Relaxed structures: AgHg2AlTe4

The amount of In in AgHg2AlTe4 was varied, by putting it in place of one Hg atom in cells of 64, 40 and 16 atoms. In each cell the atoms and the lattice relaxed.

AgHg2AlTe4 (I-42m), relaxed in BLYP (VASP):
{"group": "I-42m", "cell": {"a": 6.694, "c": 13.139}, "sites": [["Ag", "2a", 0, 0, 0], ["Al", "2b", 0, 0, 0.5], ["Hg", "4d", 0, 0.5, 0.25], ["Te", "8i", 0.2377, 0.2377, 0.6149]]}

AgHg2AlTe4 (I-42m), relaxed in GAM (VASP):
{"group": "I-42m", "cell": {"a": 6.698, "c": 12.973}, "sites": [["Ag", "2a", 0, 0, 0], ["Al", "2b", 0, 0, 0.5], ["Hg", "4d", 0, 0.5, 0.25], ["Te", "8i", 0.2344, 0.2344, 0.6152]]}

AgHg2AlTe4 (I-42m), relaxed in r2SCAN+D3(BJ) (our DFT code):
{"group": "I-42m", "cell": {"a": 6.432, "c": 12.541}, "sites": [["Ag", "2a", 0, 0, 0], ["Al", "2b", 0, 0, 0.5], ["Hg", "4d", 0, 0.5, 0.25], ["Te", "8i", 0.2398, 0.2398, 0.6166]]}

In substituting for Hg in AgHg2AlTe4 (I-42m), 6.25% In, relaxed in r2SCAN (our DFT code):
{"group": "I-4", "cell": {"a": 12.963, "c": 25.309}, "sites": [["Ag", "8g", 0.0001, 0.751, 0.8756], ["Ag", "8g", 0.0005, 0.7494, 0.3744], ["Al", "8g", 0.0005, 0.2507, 0.6253], ["Al", "8g", 0.0013, 0.75, 0.1259], ["Hg", "2b", 0, 0, 0.5], ["Hg", "2c", 0, 0.5, 0.25], ["Hg", "2d", 0, 0.5, 0.75], ["Hg", "4e", 0, 0, 0.2506], ["Hg", "4f", 0, 0.5, 0.5002], ["Hg", "8g", 0.2443, 0.2459, 0.4977], ["Hg", "8g", 0.2488, 0.7497, 0.7496], ["In", "2a", 0, 0, 0], ["Te", "8g", 0.1187, 0.6293, 0.0675], ["Te", "8g", 0.1191, 0.6299, 0.5671], ["Te", "8g", 0.1194, 0.8695, 0.6829], ["Te", "8g", 0.1194, 0.1298, 0.5674], ["Te", "8g", 0.1198, 0.3686, 0.1836], ["Te", "8g", 0.1198, 0.8705, 0.1834], ["Te", "8g", 0.1205, 0.3704, 0.6831], ["Te", "8g", 0.1205, 0.133, 0.0658]]}

In substituting for Hg in AgHg2AlTe4 (I-42m), 6.25% In, relaxed in PBEsol (our DFT code):
{"group": "I-4", "cell": {"a": 12.799, "c": 25.218}, "sites": [["Ag", "8g", 0.0002, 0.249, 0.8755], ["Ag", "8g", 0.0005, 0.7498, 0.3746], ["Al", "8g", 0.0006, 0.2507, 0.6253], ["Al", "8g", 0.0015, 0.7494, 0.1261], ["Hg", "2b", 0, 0, 0.5], ["Hg", "2c", 0, 0.5, 0.25], ["Hg", "2d", 0, 0.5, 0.75], ["Hg", "4e", 0, 0, 0.2506], ["Hg", "4f", 0, 0.5, 0.5001], ["Hg", "8g", 0.2457, 0.2467, 0.4981], ["Hg", "8g", 0.2488, 0.7498, 0.7496], ["In", "2a", 0, 0, 0], ["Te", "8g", 0.1205, 0.6278, 0.0673], ["Te", "8g", 0.1206, 0.6284, 0.567], ["Te", "8g", 0.1209, 0.8711, 0.6829], ["Te", "8g", 0.1209, 0.1285, 0.5672], ["Te", "8g", 0.1213, 0.8719, 0.1836], ["Te", "8g", 0.1215, 0.3705, 0.1837], ["Te", "8g", 0.122, 0.372, 0.6832], ["Te", "8g", 0.1225, 0.1319, 0.0663]]}

In substituting for Hg in AgHg2AlTe4 (I-42m), 6.25% In, relaxed in GAM (VASP):
{"group": "I-4", "cell": {"a": 13.417, "c": 26.001}, "sites": [["Ag", "8g", 0.0005, 0.2496, 0.8753], ["Ag", "8g", 0.0007, 0.7492, 0.3743], ["Al", "8g", 0.0006, 0.2506, 0.6253], ["Al", "8g", 0.002, 0.7509, 0.1256], ["Hg", "2b", 0, 0, 0.5], ["Hg", "2c", 0, 0.5, 0.25], ["Hg", "2d", 0, 0.5, 0.75], ["Hg", "4e", 0, 0, 0.2505], ["Hg", "4f", 0, 0.5, 0.5001], ["Hg", "8g", 0.2443, 0.2461, 0.4977], ["Hg", "8g", 0.2485, 0.7504, 0.7499], ["In", "2a", 0, 0, 0], ["Te", "8g", 0.1165, 0.6326, 0.5676], ["Te", "8g", 0.1165, 0.6319, 0.0681], ["Te", "8g", 0.1167, 0.3654, 0.1825], ["Te", "8g", 0.1167, 0.8671, 0.6822], ["Te", "8g", 0.1168, 0.1338, 0.0661], ["Te", "8g", 0.1172, 0.1325, 0.568], ["Te", "8g", 0.1179, 0.8679, 0.1829], ["Te", "8g", 0.1179, 0.3678, 0.6823]]}

In substituting for Hg in AgHg2AlTe4 (I-42m), 6.25% In, relaxed in r2SCAN+D3(BJ) (our DFT code):
{"group": "I-4", "cell": {"a": 12.885, "c": 25.14}, "sites": [["Ag", "8g", 0.0002, 0.7512, 0.8757], ["Ag", "8g", 0.0005, 0.7494, 0.3743], ["Al", "8g", 0.0005, 0.2508, 0.6253], ["Al", "8g", 0.0012, 0.75, 0.1259], ["Hg", "2b", 0, 0, 0.5], ["Hg", "2c", 0, 0.5, 0.25], ["Hg", "2d", 0, 0.5, 0.75], ["Hg", "4e", 0, 0, 0.2507], ["Hg", "4f", 0, 0.5, 0.5002], ["Hg", "8g", 0.2444, 0.246, 0.4977], ["Hg", "8g", 0.2489, 0.7496, 0.7496], ["In", "2a", 0, 0, 0], ["Te", "8g", 0.1189, 0.6291, 0.0675], ["Te", "8g", 0.1194, 0.6296, 0.5671], ["Te", "8g", 0.1196, 0.1296, 0.5674], ["Te", "8g", 0.1196, 0.8696, 0.6829], ["Te", "8g", 0.12, 0.8708, 0.1834], ["Te", "8g", 0.12, 0.3687, 0.1836], ["Te", "8g", 0.1207, 0.3707, 0.6831], ["Te", "8g", 0.1208, 0.1331, 0.0657]]}

In substituting for Hg in AgHg2AlTe4 (I-42m), 6.25% In, relaxed in HSE06 (VASP):
{"group": "I-4", "cell": {"a": 12.971, "c": 25.284}, "sites": [["Ag", "8g", 0.0004, 0.7496, 0.3745], ["Ag", "8g", 0.0004, 0.2494, 0.8754], ["Al", "8g", 0.0005, 0.2506, 0.6253], ["Al", "8g", 0.0015, 0.7498, 0.1259], ["Hg", "2b", 0, 0, 0.5], ["Hg", "2c", 0, 0.5, 0.25], ["Hg", "2d", 0, 0.5, 0.75], ["Hg", "4e", 0, 0, 0.2506], ["Hg", "4f", 0, 0.5, 0.5001], ["Hg", "8g", 0.2453, 0.2465, 0.4981], ["Hg", "8g", 0.2488, 0.7499, 0.7498], ["In", "2a", 0, 0, 0], ["Te", "8g", 0.1185, 0.6301, 0.0671], ["Te", "8g", 0.1186, 0.6305, 0.5667], ["Te", "8g", 0.119, 0.869, 0.6831], ["Te", "8g", 0.119, 0.1304, 0.5671], ["Te", "8g", 0.1193, 0.3683, 0.1837], ["Te", "8g", 0.1194, 0.8699, 0.1837], ["Te", "8g", 0.1197, 0.133, 0.0658], ["Te", "8g", 0.1199, 0.3699, 0.6833]]}

In substituting for Hg in AgHg2AlTe4 (I-42m), 10% In, relaxed in r2SCAN (our DFT code):
{"group": "I-4", "cell": {"a": 14.506, "c": 12.672}, "sites": [["Ag", "2b", 0, 0, 0.5], ["Ag", "8g", 0.0993, 0.6985, 0.9974], ["Al", "2a", 0, 0, 0], ["Al", "8g", 0.1016, 0.6996, 0.4994], ["Hg", "2c", 0, 0.5, 0.25], ["Hg", "8g", 0.099, 0.2002, 0.2496], ["Hg", "8g", 0.1032, 0.1945, 0.7554], ["In", "2d", 0, 0.5, 0.75], ["Te", "8g", 0.0427, 0.3446, 0.6188], ["Te", "8g", 0.0487, 0.8569, 0.8841], ["Te", "8g", 0.0517, 0.8431, 0.385], ["Te", "8g", 0.0558, 0.3524, 0.1158], ["Te", "8g", 0.2442, 0.7501, 0.6147]]}

In substituting for Hg in AgHg2AlTe4 (I-42m), 10% In, relaxed in PBEsol (our DFT code):
{"group": "I-4", "cell": {"a": 14.319, "c": 12.63}, "sites": [["Ag", "2b", 0, 0, 0.5], ["Ag", "8g", 0.0991, 0.6987, 0.9979], ["Al", "2a", 0, 0, 0], ["Al", "8g", 0.1019, 0.7001, 0.4988], ["Hg", "2c", 0, 0.5, 0.25], ["Hg", "8g", 0.0989, 0.2001, 0.2498], ["Hg", "8g", 0.1024, 0.1959, 0.755], ["In", "2d", 0, 0.5, 0.75], ["Te", "8g", 0.0448, 0.3447, 0.6175], ["Te", "8g", 0.0494, 0.855, 0.884], ["Te", "8g", 0.0516, 0.8454, 0.3843], ["Te", "8g", 0.0542, 0.3517, 0.1162], ["Te", "8g", 0.2461, 0.7507, 0.615]]}

In substituting for Hg in AgHg2AlTe4 (I-42m), 10% In, relaxed in GAM (VASP):
{"group": "I-4", "cell": {"a": 15.017, "c": 13.012}, "sites": [["Ag", "2b", 0, 0, 0.5], ["Ag", "8g", 0.099, 0.6992, 0.9976], ["Al", "2a", 0, 0, 0], ["Al", "8g", 0.1018, 0.6986, 0.4997], ["Hg", "2c", 0, 0.5, 0.25], ["Hg", "8g", 0.099, 0.1998, 0.2501], ["Hg", "8g", 0.1036, 0.1944, 0.755], ["In", "2d", 0, 0.5, 0.75], ["Te", "8g", 0.0394, 0.3455, 0.6181], ["Te", "8g", 0.0472, 0.86, 0.8849], ["Te", "8g", 0.0529, 0.8396, 0.3871], ["Te", "8g", 0.0587, 0.353, 0.1149], ["Te", "8g", 0.2413, 0.7488, 0.6132]]}

In substituting for Hg in AgHg2AlTe4 (I-42m), 10% In, relaxed in r2SCAN+D3(BJ) (our DFT code):
{"group": "I-4", "cell": {"a": 14.411, "c": 12.598}, "sites": [["Ag", "2b", 0, 0, 0.5], ["Ag", "8g", 0.0992, 0.6983, 0.9971], ["Al", "2a", 0, 0, 0], ["Al", "8g", 0.1018, 0.6996, 0.4994], ["Hg", "2c", 0, 0.5, 0.25], ["Hg", "8g", 0.0988, 0.2001, 0.2496], ["Hg", "8g", 0.1034, 0.1946, 0.7556], ["In", "2d", 0, 0.5, 0.75], ["Te", "8g", 0.0428, 0.3446, 0.6189], ["Te", "8g", 0.0488, 0.8566, 0.8841], ["Te", "8g", 0.0519, 0.8434, 0.3852], ["Te", "8g", 0.0556, 0.3523, 0.1158], ["Te", "8g", 0.2446, 0.7505, 0.6145]]}

In substituting for Hg in AgHg2AlTe4 (I-42m), 10% In, relaxed in HSE06 (VASP):
{"group": "I-4", "cell": {"a": 14.51, "c": 12.655}, "sites": [["Ag", "2b", 0, 0, 0.5], ["Ag", "8g", 0.0992, 0.6991, 0.998], ["Al", "2a", 0, 0, 0], ["Al", "8g", 0.1017, 0.6996, 0.4991], ["Hg", "2c", 0, 0.5, 0.25], ["Hg", "8g", 0.0993, 0.2001, 0.2499], ["Hg", "8g", 0.1026, 0.1953, 0.7546], ["In", "2d", 0, 0.5, 0.75], ["Te", "8g", 0.0423, 0.3449, 0.6188], ["Te", "8g", 0.0484, 0.8574, 0.8834], ["Te", "8g", 0.052, 0.8427, 0.3843], ["Te", "8g", 0.0564, 0.3524, 0.1167], ["Te", "8g", 0.2436, 0.7494, 0.6155]]}

In substituting for Hg in AgHg2AlTe4 (I-42m), 25% In, relaxed in r2SCAN (our DFT code):
16
Lattice="-3.2748 3.2775 6.3511 3.2748 -3.2775 6.3511 6.4904 6.4957 0" pbc="T T T"
Te 1.666 1.749 1.485
Te 4.782 4.84 1.469
Hg 3.23 6.511 3.181
Hg -0.015 3.263 3.261
Te 4.974 1.568 4.866
Te 8.036 4.898 4.866
Te 1.539 4.981 4.913
Te 4.921 8.04 4.913
Al 6.523 0.001 6.348
Ag 3.229 3.234 6.346
Al 6.487 6.465 6.348
Te 1.579 1.499 7.836
Te 4.954 4.904 7.82
Hg 3.23 6.511 9.416
In -0.015 3.263 9.503
Ag 0.016 0.014 12.697

In substituting for Hg in AgHg2AlTe4 (I-42m), 25% In, relaxed in PBEsol (our DFT code):
16
Lattice="-3.2278 3.2294 6.3382 3.2278 -3.2294 6.3382 6.4074 6.4109 0" pbc="T T T"
Te 1.619 1.716 1.476
Te 4.746 4.799 1.468
Hg 3.192 6.423 3.176
Hg -0.012 3.217 3.256
Te 4.894 1.583 4.858
Te 7.945 4.804 4.858
Te 1.545 4.893 4.899
Te 4.839 7.953 4.899
Al 6.438 0.011 6.334
Ag -3.208 3.245 6.334
Ag 3.184 3.19 6.334
Al 6.401 6.376 6.334
Te 1.584 1.49 7.814
Te 4.866 4.817 7.806
Hg 3.192 6.423 9.403
In -0.012 3.217 9.486

In substituting for Hg in AgHg2AlTe4 (I-42m), 25% In, relaxed in BLYP (VASP):
16
Lattice="-3.3794 3.3805 6.6173 3.3794 -3.3805 6.6173 6.7154 6.7178 0" pbc="T T T"
Te 1.747 1.806 1.525
Te 4.938 4.98 1.506
Hg -0.011 3.37 3.383
Te 5.15 1.602 5.097
Te 8.303 5.094 5.097
Te 1.587 5.153 5.127
Te 5.107 8.304 5.127
Al 6.745 -0.004 6.612
Ag -3.366 3.387 6.619
Ag 3.344 3.352 6.619
Al 6.708 6.7 6.612
Te 1.61 1.553 8.143
Te 5.135 5.097 8.123
Hg 3.347 6.729 9.835
Hg 6.726 3.348 9.921
In -0.011 3.37 9.914

In substituting for Hg in AgHg2AlTe4 (I-42m), 25% In, relaxed in GAM (VASP):
16
Lattice="-3.3877 3.3903 6.5295 3.3877 -3.3903 6.5295 6.7216 6.727 0" pbc="T T T"
Te 1.773 1.817 1.523
Te 4.915 4.958 1.485
Hg -0.013 3.377 3.349
Te 5.168 1.565 5.022
Te 8.302 5.135 5.022
Te 1.566 5.189 5.053
Te 5.129 8.292 5.053
Ag -3.378 3.39 6.531
Ag 3.351 3.364 6.531
Al 6.718 6.721 6.525
Te 5.168 5.132 8.014
Te 1.587 1.546 8.052
Hg 3.347 6.74 9.703
In -0.013 3.377 9.78
Hg 6.735 3.35 9.772
Al 3.364 3.369 13.055

In substituting for Hg in AgHg2AlTe4 (I-42m), 25% In, relaxed in r2SCAN+D3(BJ) (our DFT code):
16
Lattice="-3.2571 3.2602 6.3066 3.2571 -3.2602 6.3066 6.4481 6.4544 0" pbc="T T T"
Te 1.648 1.742 1.477
Te 4.75 4.819 1.458
Hg -0.017 3.244 3.25
Hg 3.208 6.471 3.168
Te 4.941 1.559 4.823
Te 7.988 4.862 4.823
Te 1.531 4.95 4.888
Te 4.884 7.992 4.888
Ag 3.271 -3.239 6.299
Al 6.48 0.003 6.303
Ag 3.21 3.206 6.299
Al 6.449 6.419 6.303
Te 1.576 1.485 7.783
Te 4.922 4.863 7.765
Hg 3.208 6.471 9.338
In -0.017 3.244 9.425

In substituting for Hg in AgHg2AlTe4 (I-42m), 25% In, relaxed in HSE06 (VASP):
16
Lattice="-3.2564 3.2573 6.3443 3.2564 -3.2573 6.3443 6.5514 6.5533 0" pbc="T T T"
Te 1.698 1.773 1.465
Te 4.83 4.864 1.47
Hg 3.285 6.544 3.189
Hg 0.01 3.267 3.26
Te 5.007 1.597 4.855
Te 1.577 4.997 4.875
Te 8.076 4.976 4.855
Te 4.993 8.09 4.875
Al 6.553 0.045 6.347
Al 6.53 6.528 6.347
Ag -3.241 3.264 6.351
Ag 3.26 3.27 6.351
Te 1.578 1.504 7.809
Te 4.997 4.966 7.814
In 0.01 3.267 9.506
Hg 3.285 6.544 9.451
